Relaxed structures: Nb2O5

A uniaxial stress strained Nb2O5 along [010]. Positive strain is tensile. The atoms and the rest of the lattice relaxed, so that the only stress is the imposed one.

Nb2O5 (C2/m), +0.5% uniaxial strain along [010], relaxed in PBEsol (Quantum ESPRESSO):
{"group": "C2/m", "cell": {"a": 12.834, "b": 3.842, "c": 3.956, "beta": 90.62}, "sites": [["Nb", "4i", 0.1471, 0, 0.0619], ["O", "2a", 0, 0, 0], ["O", "4i", 0.1494, 0, 0.5134], ["O", "4i", 0.1845, 0.5, 0.0046]]}

Nb2O5 (C2/m), +1% uniaxial strain along [010], relaxed in PBEsol (Quantum ESPRESSO):
{"group": "C2/m", "cell": {"a": 12.8, "b": 3.861, "c": 3.955, "beta": 90.59}, "sites": [["Nb", "4i", 0.1475, 0, 0.0618], ["O", "2a", 0, 0, 0], ["O", "4i", 0.1498, 0, 0.5135], ["O", "4i", 0.1841, 0.5, 0.0055]]}

Nb2O5 (C2/m), +1.5% uniaxial strain along [010], relaxed in PBEsol (Quantum ESPRESSO):
{"group": "C2/m", "cell": {"a": 12.768, "b": 3.88, "c": 3.954, "beta": 90.55}, "sites": [["Nb", "4i", 0.1478, 0, 0.0617], ["O", "2a", 0, 0, 0], ["O", "4i", 0.1502, 0, 0.5135], ["O", "4i", 0.1838, 0.5, 0.0063]]}

Nb2O5 (C2/m), +1.5% uniaxial strain along [010], other dimensions held, relaxed in PBEsol (Quantum ESPRESSO):
{"group": "C2/m", "cell": {"a": 12.871, "b": 3.88, "c": 3.957, "beta": 90.6}, "sites": [["Nb", "4i", 0.1474, 0, 0.0588], ["O", "2a", 0, 0, 0], ["O", "4i", 0.1498, 0, 0.5107], ["O", "4i", 0.1843, 0.5, 0.0051]]}
